Relaxed structures: Si3N4

Biaxial strain was applied to Si3N4 in the (11-20) plane. Positive strain is tensile. The atoms and the rest of the lattice relaxed, so that the only stress is the imposed one.

Si3N4 (P31c), -0.5% biaxial strain in the (11-20) plane, relaxed in PBEsol (VASP):
{"group": "Cc", "cell": {"a": 7.8, "b": 13.397, "c": 5.607, "beta": 90.06}, "sites": [["N", "4a", 0.0004, 0, 0.9902], ["N", "4a", 0.1335, 0.4772, 0.4694], ["N", "4a", 0.1493, 0.1948, 0.4687], ["N", "4a", 0.217, 0.1721, 0.968], ["N", "4a", 0.3176, 0.0015, 0.736], ["N", "4a", 0.3383, 0.3422, 0.2353], ["N", "4a", 0.3444, 0.3405, 0.7358], ["N", "4a", 0.4997, 0.1666, 0.6382], ["Si", "4a", 0.0292, 0.4591, 0.1965], ["Si", "4a", 0.1729, 0.2561, 0.1952], ["Si", "4a", 0.2102, 0.0428, 0.9891], ["Si", "4a", 0.2975, 0.2145, 0.6952], ["Si", "4a", 0.3305, 0.4165, 0.4891], ["Si", "4a", 0.4596, 0.3729, 0.9895]]}

Si3N4 (P31c), -1% biaxial strain in the (11-20) plane, relaxed in PBEsol (VASP):
{"group": "Cc", "cell": {"a": 7.828, "b": 13.33, "c": 5.578, "beta": 90.12}, "sites": [["N", "4a", 0.0009, 0, 0.4908], ["N", "4a", 0.1338, 0.4771, 0.4699], ["N", "4a", 0.1491, 0.1949, 0.4684], ["N", "4a", 0.2166, 0.1722, 0.9671], ["N", "4a", 0.3181, 0.001, 0.7371], ["N", "4a", 0.338, 0.342, 0.2353], ["N", "4a", 0.3447, 0.3406, 0.7362], ["N", "4a", 0.4992, 0.1664, 0.6368], ["Si", "4a", 0.0288, 0.4595, 0.1969], ["Si", "4a", 0.1723, 0.2565, 0.1942], ["Si", "4a", 0.2101, 0.0427, 0.9896], ["Si", "4a", 0.2978, 0.2143, 0.6943], ["Si", "4a", 0.3306, 0.4168, 0.4893], ["Si", "4a", 0.46, 0.3726, 0.9902]]}

Si3N4 (P31c), -1.5% biaxial strain in the (11-20) plane, relaxed in PBEsol (VASP):
{"group": "Cc", "cell": {"a": 7.856, "b": 13.262, "c": 5.55, "beta": 90.2}, "sites": [["N", "4a", 0.0014, 0, 0.4914], ["N", "4a", 0.1342, 0.4769, 0.4706], ["N", "4a", 0.1489, 0.1951, 0.4682], ["N", "4a", 0.2162, 0.1723, 0.9661], ["N", "4a", 0.3186, 0.0004, 0.7383], ["N", "4a", 0.3377, 0.3419, 0.2353], ["N", "4a", 0.345, 0.3407, 0.7366], ["N", "4a", 0.4987, 0.1662, 0.6355], ["Si", "4a", 0.0284, 0.4599, 0.1974], ["Si", "4a", 0.1717, 0.2569, 0.1931], ["Si", "4a", 0.2099, 0.0425, 0.99], ["Si", "4a", 0.2981, 0.2142, 0.6932], ["Si", "4a", 0.3308, 0.4172, 0.4895], ["Si", "4a", 0.4605, 0.3722, 0.9909]]}

Si3N4 (P31c), -1.5% biaxial strain in the (11-20) plane, other dimensions held, relaxed in PBEsol (VASP):
{"group": "Cc", "cell": {"a": 7.774, "b": 13.262, "c": 5.55, "beta": 90.0}, "sites": [["N", "4a", 0.0006, 0.3336, 0.6332], ["N", "4a", 0.1571, 0.1593, 0.7379], ["N", "4a", 0.1609, 0.1588, 0.2371], ["N", "4a", 0.1813, 0.4999, 0.7386], ["N", "4a", 0.2834, 0.328, 0.9665], ["N", "4a", 0.3511, 0.3052, 0.4678], ["N", "4a", 0.366, 0.0231, 0.469], ["N", "4a", 0.4992, 0.5, 0.492], ["Si", "4a", 0.0404, 0.1274, 0.9907], ["Si", "4a", 0.1693, 0.0834, 0.4901], ["Si", "4a", 0.2024, 0.2857, 0.6934], ["Si", "4a", 0.2897, 0.4574, 0.9905], ["Si", "4a", 0.3275, 0.2437, 0.1935], ["Si", "4a", 0.471, 0.0405, 0.1959]]}
